Relaxed structures: TiC

One point defect at a time was put into TiC: C vacancy; Ti vacancy; C interstitial. The perfect cell has 32 atoms. Its lattice was held, and the atoms relaxed.

A neutral C vacancy in TiC (Fm-3m), 32-atom cell, relaxed in PBEsol (GPAW):
{"group": "Im-3m", "cell": {"a": 8.596}, "sites": [["C", "6b", 0, 0, 0.5], ["C", "24h", 0, 0.2487, 0.2487], ["Ti", "8c", 0.25, 0.25, 0.25], ["Ti", "12d", 0, 0.25, 0.5], ["Ti", "12e", 0, 0, 0.2591]]}

A neutral Ti vacancy in TiC (Fm-3m), 32-atom cell, relaxed in PBEsol (GPAW):
{"group": "Im-3m", "cell": {"a": 8.596}, "sites": [["C", "8c", 0.25, 0.25, 0.25], ["C", "12d", 0, 0.25, 0.5], ["C", "12e", 0, 0, 0.2558], ["Ti", "6b", 0, 0, 0.5], ["Ti", "24h", 0, 0.2485, 0.2485]]}

A neutral C interstitial in TiC (Fm-3m), 32-atom cell, relaxed in PBEsol (GPAW):
{"group": "R3m", "cell": {"a": 12.156, "c": 7.444}, "sites": [["C", "3a", 0, 0, 0.4472], ["C", "3a", 0, 0, 0.7569], ["C", "9b", 0.0009, 0.5005, 0.7475], ["C", "9b", 0.0725, 0.1449, 0.4108], ["C", "9b", 0.172, 0.086, 0.0684], ["C", "18c", 0.0807, 0.4124, 0.4134], ["Ti", "3a", 0, 0, 0.1877], ["Ti", "9b", 0.0039, 0.5019, 0.2472], ["Ti", "9b", 0.0854, 0.1708, 0.9046], ["Ti", "9b", 0.1775, 0.0888, 0.5933], ["Ti", "18c", 0.0862, 0.4175, 0.9103]]}
